Relaxed structures: CaNi4Ga8

One point defect at a time was put into CaNi4Ga8: Ga vacancy (14-fold site); Ga vacancy (10-fold site). The perfect cell has 26 atoms. Its lattice was held, and the atoms relaxed.

CaNi4Ga8 (C2/m), relaxed in r2SCAN:
{"group": "C2/m", "cell": {"a": 9.925, "b": 8.503, "c": 5.118, "beta": 121.04}, "sites": [["Ca", "2a", 0, 0, 0], ["Ga", "4g", 0, 0.3423, 0], ["Ga", "4h", 0, 0.225, 0.5], ["Ga", "4i", 0.1576, 0.5, 0.6576], ["Ga", "4i", 0.2249, 0, 0.7254], ["Ni", "4e", 0.25, 0.25, 0], ["Ni", "4f", 0.25, 0.25, 0.5]]}

CaNi4Ga8 (C2/m), relaxed in PBEsol:
{"group": "C2/m", "cell": {"a": 9.891, "b": 8.479, "c": 5.094, "beta": 121.0}, "sites": [["Ca", "2a", 0, 0, 0], ["Ga", "4g", 0, 0.3419, 0], ["Ga", "4h", 0, 0.2236, 0.5], ["Ga", "4i", 0.158, 0.5, 0.6579], ["Ga", "4i", 0.2235, 0, 0.7241], ["Ni", "4e", 0.25, 0.25, 0], ["Ni", "4f", 0.25, 0.25, 0.5]]}

A neutral Ga vacancy (14-fold site) in CaNi4Ga8 (C2/m), 26-atom cell, relaxed in r2SCAN:
25
Lattice="4.2516 4.2516 -2.559 -4.2516 4.2516 2.559 4.2516 -4.2516 7.6769" pbc="T T T"
Ga 4.154 2.2 0.003
Ga -0.017 2.919 0.034
Ga 2.412 4.252 -0.023
Ga -0.017 5.584 0.034
Ni 6.351 2.12 1.284
Ni 2.072 2.224 1.328
Ni 2.072 6.279 1.328
Ga 1.878 0 2.51
Ga 4.204 1.32 2.511
Ga -0.098 2.051 2.562
Ca -4.023 4.252 2.552
Ga 1.439 4.252 2.604
Ni 2.1 2.131 3.843
Ni 6.356 2.123 3.817
Ca 0.056 0 5.128
Ga 2.912 0 5.099
Ga 5.648 0 5.093
Ga 4.254 2.3 5.109
Ga -0.047 2.931 5.069
Ga 2.373 4.252 5.147
Ni 6.338 -2.044 6.367
Ni 6.338 2.044 6.367
Ni 2.104 2.129 6.376
Ga 0.002 1.951 7.668
Ga 2.004 0 7.751

A neutral Ga vacancy (14-fold site) in CaNi4Ga8 (C2/m), 26-atom cell, relaxed in PBEsol:
25
Lattice="4.2393 4.2393 -2.5472 -4.2393 4.2393 2.5472 4.2393 -4.2393 7.6416" pbc="T T T"
Ga 4.139 2.181 0.005
Ga -0.011 2.909 0.021
Ga 2.435 4.239 -0.02
Ga -0.011 5.57 0.021
Ni 6.329 2.119 1.278
Ni 2.062 2.214 1.318
Ni 2.062 6.264 1.318
Ga 1.858 0 2.485
Ga 4.193 1.319 2.513
Ca -4.024 4.239 2.541
Ga -0.1 2.058 2.552
Ga 1.436 4.239 2.585
Ni 2.09 2.12 3.825
Ni 6.339 2.12 3.801
Ca 0.056 0 5.102
Ga 2.902 0 5.077
Ga 5.631 0 5.073
Ga 4.241 2.318 5.083
Ga -0.046 2.92 5.06
Ga 2.377 4.239 5.121
Ni 6.319 -2.038 6.34
Ni 6.319 2.038 6.34
Ni 2.1 2.119 6.348
Ga 0.002 1.921 7.631
Ga 1.992 0 7.732

A neutral Ga vacancy (10-fold site) in CaNi4Ga8 (C2/m), 26-atom cell, relaxed in r2SCAN:
25
Lattice="4.2516 4.2516 -2.559 -4.2516 4.2516 2.559 4.2516 -4.2516 7.6769" pbc="T T T"
Ga 4.165 2.394 -0.009
Ga 0.168 2.963 0.01
Ga 0.168 5.54 0.01
Ni 2.117 2.089 1.3
Ga 1.325 4.252 2.395
Ga 1.868 0 2.574
Ga 4.232 1.336 2.551
Ga -0.087 1.857 2.55
Ga -1.347 4.252 2.577
Ca 4.214 4.252 2.554
Ni 2.107 2.142 3.835
Ni 6.37 2.128 3.834
Ni 2.107 6.361 3.835
Ni -2.135 2.163 3.859
Ga 2.895 0 5.09
Ca 8.487 0 5.112
Ga 4.249 2.325 5.116
Ga -0.019 2.916 5.11
Ga 2.283 4.252 5.129
Ga 5.628 0 5.327
Ni 2.119 2.124 6.393
Ga 2.016 0 7.656
Ga -0.003 1.926 7.675
Ni 2.121 -2.074 8.938
Ni 2.121 2.074 8.938

A neutral Ga vacancy (10-fold site) in CaNi4Ga8 (C2/m), 26-atom cell, relaxed in PBEsol:
25
Lattice="4.2393 4.2393 -2.5472 -4.2393 4.2393 2.5472 4.2393 -4.2393 7.6416" pbc="T T T"
Ga 4.135 2.444 -0.006
Ga 0.16 2.948 0.015
Ga 0.16 5.531 0.015
Ni 2.103 2.079 1.294
Ga 1.327 4.239 2.389
Ga 4.224 1.338 2.532
Ga -0.105 1.796 2.541
Ga 1.857 0 2.565
Ga -1.334 4.239 2.565
Ca 4.207 4.239 2.555
Ni 2.099 2.135 3.816
Ni -2.136 2.161 3.841
Ni 2.099 6.343 3.816
Ga 2.888 0 5.068
Ga 4.238 2.336 5.089
Ga -0.016 2.902 5.079
Ga 2.292 4.239 5.104
Ga 5.629 0 5.297
Ni 2.12 -2.12 6.366
Ni 2.12 2.12 6.366
Ga 1.991 0 7.619
Ga -0.001 1.904 7.636
Ca 4.236 4.239 7.623
Ni 2.115 -2.067 8.899
Ni 2.115 2.067 8.899
